Relaxed structures: VAsBr

In a sheet of VAsBr, every Br atom was replaced by Cl or I. Each began in the structure of VAsBr, and the atoms and the in-plane lattice relaxed within its symmetry.

A sheet of VAsBr, spin-polarized, unstable to distortion according to a learned potential, relaxed in PBE (VASP):
3
Lattice="3.4987 0 0 -1.7493 3.03 0 0 0 16.233" pbc="T T F"
As 0 2.02 6.595
V 0 0 7.982
Br 1.749 1.01 9.716

A sheet of VAsCl, spin-polarized, unstable to distortion according to a learned potential, relaxed in PBE (VASP):
3
Lattice="3.1071 0 0 -1.5535 2.6908 0 0 0 16.1044" pbc="T T F"
As 0 1.794 6.235
V 0 0 8.123
Cl 1.554 0.897 9.678

A sheet of VAsI, spin-polarized, unstable to distortion according to a learned potential, relaxed in PBE (VASP):
3
Lattice="3.7467 0 0 -1.8733 3.2447 0 0 0 16.3504" pbc="T T F"
As 0 2.163 6.74
V 0 0 7.883
I 1.873 1.082 9.773

A sheet of VAsCl, held on the lattice of VAsBr, spin-polarized, relaxed in PBE (VASP):
3
Lattice="3.4987 0 0 -1.7493 3.03 0 0 0 16.233" pbc="T T F"
As 0 2.02 6.631
V 0 0 8.061
Cl 1.749 1.01 9.601
